Relaxed structures: Zn2SO4

Biaxial strain was applied to Zn2SO4 in the (001) plane. Positive strain is tensile. Indices refer to the conventional cell of the ordered crystal (P2/c). The atoms and the rest of the lattice relaxed, so that the only stress is the imposed one.

Zn2SO4 (P2/c), -1.5% biaxial strain in the (001) plane, relaxed in PBE+D3(BJ) (VASP):
{"group": "P2/c", "cell": {"a": 5.435, "b": 4.337, "c": 8.293, "beta": 92.94}, "sites": [["O", "4g", 0.2735, 0.3849, 0.7332], ["O", "4g", 0.4873, 0.2216, 0.3957], ["S", "2f", 0.5, 0.4278, 0.25], ["Zn", "4g", 0.195, 0.0835, 0.5372]]}

Zn2SO4 (P2/c), -0.75% biaxial strain in the (001) plane, relaxed in PBE+D3(BJ) (VASP):
{"group": "P2/c", "cell": {"a": 5.477, "b": 4.37, "c": 8.234, "beta": 93.49}, "sites": [["O", "4g", 0.275, 0.3867, 0.7316], ["O", "4g", 0.4872, 0.2219, 0.3965], ["S", "2f", 0.5, 0.4273, 0.25], ["Zn", "4g", 0.1956, 0.0829, 0.5349]]}

Zn2SO4 (P2/c), +0.75% biaxial strain in the (001) plane, relaxed in PBE+D3(BJ) (VASP):
{"group": "P2/c", "cell": {"a": 5.559, "b": 4.436, "c": 8.121, "beta": 94.54}, "sites": [["O", "4g", 0.278, 0.3908, 0.7285], ["O", "4g", 0.4868, 0.2223, 0.398], ["S", "2f", 0.5, 0.4259, 0.25], ["Zn", "4g", 0.1962, 0.0821, 0.531]]}

Zn2SO4 (P2/c), +1.5% biaxial strain in the (001) plane, relaxed in PBE+D3(BJ) (VASP):
{"group": "P2/c", "cell": {"a": 5.601, "b": 4.469, "c": 8.071, "beta": 95.09}, "sites": [["O", "4g", 0.2795, 0.3931, 0.7267], ["O", "4g", 0.4863, 0.2223, 0.3986], ["S", "2f", 0.5, 0.4249, 0.25], ["Zn", "4g", 0.1963, 0.082, 0.5293]]}

Zn2SO4 (P2/c), +1.5% biaxial strain in the (001) plane, other dimensions held, relaxed in PBE+D3(BJ) (VASP):
{"group": "P2/c", "cell": {"a": 5.601, "b": 4.469, "c": 8.175, "beta": 94.07}, "sites": [["O", "4g", 0.28, 0.3927, 0.7276], ["O", "4g", 0.4848, 0.2223, 0.397], ["S", "2f", 0.5, 0.4248, 0.25], ["Zn", "4g", 0.1957, 0.0837, 0.531]]}
